Computed properties of SrZrRhAl (F-43m)

SrZrRhAl was modelled from MgZrRhAl (F-43m) by replacing Mg by Sr.

How was it computed?
Structure relaxed by r2SCAN in the program VASP. Relaxed separately: the hybrid HSE06 (VASP), PBEsol (Quantum ESPRESSO) and the machine-learned potential PET-OMat-S.

Computing times, on virtual CPUs of a shared Intel Xeon server
Method | k-points | One run
r2SCAN (VASP) | 7×7×7 | not given
r2SCAN (GPAW) | 7×7×7 | 87 s on 2 CPUs
PBEsol (Quantum ESPRESSO) | 7×7×7 | not given
mBJ (VASP) | 7×7×7 | not given
TASK (VASP) | 7×7×7 | not given
B3LYP (VASP) | 4×4×4 | not given
HSE06 (VASP) | 4×4×4 | not given
PET-OMat-S | n/a | under 1 s on 1 CPU
PBEsol+DMFT (w2dynamics) | 16×16×16 | not given
One run is the wall time to compute the 4-atom cell from scratch, at fixed geometry with those k-points, plus any analysis of its bands, orbitals and charges, which differs between methods. Semilocal runs correct the energies, forces and stresses of B3LYP (VASP) and HSE06 (VASP) for a coarse k-mesh, and a single run's time leaves them out. DMFT's k-points and times are for primitive cells, which can have fewer atoms, and one run covers its bands and all the iterations of its loop.

A machine-learned potential finds that this structure, once disturbed, distorts and gains at least 373 meV per atom. The HSE06 k-mesh is coarse, which can put its gap about 0.1 eV off.

What does the calculation predict?
Property | r2SCAN | HSE06 | PBEsol | PET-OMat-S
Band gap (eV) | 0.69 | 0.98 | 0.47 | n/a
Formation energy (eV/atom) | −0.148 | −0.189 | −0.141 | −0.078
Volume per atom (Å³) | 19.73 | 19.52 | 19.09 | 19.99
Bulk modulus (GPa) | n/a | n/a | 99 | 87
Harmonic-mean electron mass (m_e) | 0.253 | 0.259 | n/a | n/a
Harmonic-mean hole mass (m_e) | 0.30 | 0.28 | n/a | n/a
Shear modulus (GPa) | n/a | n/a | 20 | 13
Debye temperature from elasticity (K) | n/a | n/a | 218 | 180
Highest TO phonon at Γ (cm⁻¹) | n/a | n/a | 260 | 253

In r2SCAN the gap is indirect; the conduction edge is mainly Zr d. The hybrid B3LYP in the program VASP disagrees on the band gap, giving 1.33 eV. Dynamical mean-field theory (PBEsol+DMFT in w2dynamics; U = 4.5 eV and J = 0.67 eV on Rh d) describes the paramagnet at 600 K. Such results depend on U and J, and a gap is typically 0.6 eV off. The paramagnet is an insulator, whose states are 9% Rh d just below the gap and 12% just above. It has a gap of about 0.6 eV and no large unscreened d moment.

What is known of its stability?
At 0 K, PBEsol finds no imaginary vibration at the zone centre, though PET-OMat-S finds it unstable, with imaginary vibration in a supercell of 32 atoms (down to 48i cm⁻¹).

Where are the atoms?
The crystal is cubic (F-43m). Its primitive cell in POSCAR format:
SrZrRhAl
1.0
0 3.4043 3.4043
3.4043 0 3.4043
3.4043 3.4043 0
Sr Al Zr Rh
1 1 1 1
Direct
0 0 0
0.25 0.25 0.25
0.75 0.75 0.75
0.5 0.5 0.5